Relaxed structures: ScIn2AlO6

One point defect at a time was put into ScIn2AlO6: In-on-Al antisite; Al-on-In antisite (site 2 of 2). The perfect cell has 40 atoms. Its lattice was held, and the atoms relaxed.

A neutral In-on-Al antisite in ScIn2AlO6 (R3), 40-atom cell, relaxed in r2SCAN (VASP):
{"group": "R3", "cell": {"a": 10.567, "c": 14.088}, "sites": [["Al", "9b", 0.1668, 0.3345, 0.9844], ["In", "3a", 0, 0, 0.1419], ["In", "3a", 0, 0, 0.646], ["In", "3a", 0, 0, 0.8662], ["In", "9b", 0.0064, 0.5019, 0.8616], ["In", "9b", 0.1666, 0.8317, 0.4735], ["O", "9b", 0.0021, 0.816, 0.9205], ["O", "9b", 0.0097, 0.156, 0.7517], ["O", "9b", 0.0186, 0.3503, 0.5887], ["O", "9b", 0.0222, 0.8343, 0.5821], ["O", "9b", 0.0256, 0.6905, 0.0746], ["O", "9b", 0.0265, 0.1892, 0.076], ["O", "9b", 0.1656, 0.1425, 0.2519], ["O", "9b", 0.167, 0.4767, 0.0775], ["Sc", "3a", 0, 0, 0.3547], ["Sc", "9b", 0.1692, 0.8281, 0.688]]}

A neutral In-on-Al antisite in ScIn2AlO6 (R3), 40-atom cell, relaxed in PBEsol (Quantum ESPRESSO):
{"group": "R3", "cell": {"a": 10.539, "c": 14.045}, "sites": [["Al", "9b", 0.1668, 0.3345, 0.9841], ["In", "3a", 0, 0, 0.1414], ["In", "3a", 0, 0, 0.6455], ["In", "3a", 0, 0, 0.866], ["In", "9b", 0.0062, 0.5018, 0.8617], ["In", "9b", 0.1667, 0.8318, 0.4731], ["O", "9b", 0.0007, 0.8156, 0.9205], ["O", "9b", 0.0102, 0.1562, 0.7517], ["O", "9b", 0.0189, 0.3495, 0.5886], ["O", "9b", 0.0225, 0.834, 0.5823], ["O", "9b", 0.0247, 0.6904, 0.075], ["O", "9b", 0.0255, 0.1893, 0.0763], ["O", "9b", 0.1644, 0.1424, 0.2519], ["O", "9b", 0.1679, 0.4775, 0.0777], ["Sc", "3a", 0, 0, 0.3546], ["Sc", "9b", 0.1691, 0.8283, 0.688]]}

A neutral Al-on-In antisite (site 2 of 2) in ScIn2AlO6 (R3), 40-atom cell, relaxed in r2SCAN (VASP):
{"group": "R3", "cell": {"a": 10.567, "c": 14.088}, "sites": [["Al", "3a", 0, 0, 0.1446], ["Al", "3a", 0, 0, 0.6512], ["Al", "9b", 0.1659, 0.8288, 0.9824], ["In", "3a", 0, 0, 0.8638], ["In", "9b", 0.0004, 0.5012, 0.1421], ["In", "9b", 0.0059, 0.5012, 0.8627], ["O", "9b", 0.0006, 0.8119, 0.9185], ["O", "9b", 0.0016, 0.1449, 0.7435], ["O", "9b", 0.0181, 0.8498, 0.5859], ["O", "9b", 0.019, 0.1673, 0.0844], ["O", "9b", 0.0236, 0.3565, 0.5886], ["O", "9b", 0.0275, 0.6903, 0.0733], ["O", "9b", 0.1586, 0.1368, 0.2483], ["O", "9b", 0.1623, 0.4706, 0.075], ["Sc", "3a", 0, 0, 0.3536], ["Sc", "9b", 0.1693, 0.3406, 0.691]]}

A neutral Al-on-In antisite (site 2 of 2) in ScIn2AlO6 (R3), 40-atom cell, relaxed in PBEsol (Quantum ESPRESSO):
{"group": "R3", "cell": {"a": 10.539, "c": 14.045}, "sites": [["Al", "3a", 0, 0, 0.1449], ["Al", "3a", 0, 0, 0.6511], ["Al", "9b", 0.1658, 0.83, 0.9829], ["In", "3a", 0, 0, 0.8639], ["In", "9b", 0.0004, 0.501, 0.1417], ["In", "9b", 0.0057, 0.5016, 0.863], ["O", "9b", 0.0025, 0.1458, 0.7438], ["O", "9b", 0.0185, 0.8489, 0.5861], ["O", "9b", 0.0196, 0.1689, 0.0833], ["O", "9b", 0.0234, 0.3549, 0.5884], ["O", "9b", 0.0261, 0.6898, 0.0737], ["O", "9b", 0.1459, 0.6676, 0.5852], ["O", "9b", 0.158, 0.1363, 0.2479], ["O", "9b", 0.1638, 0.4721, 0.0754], ["Sc", "3a", 0, 0, 0.3535], ["Sc", "9b", 0.169, 0.3402, 0.6908]]}
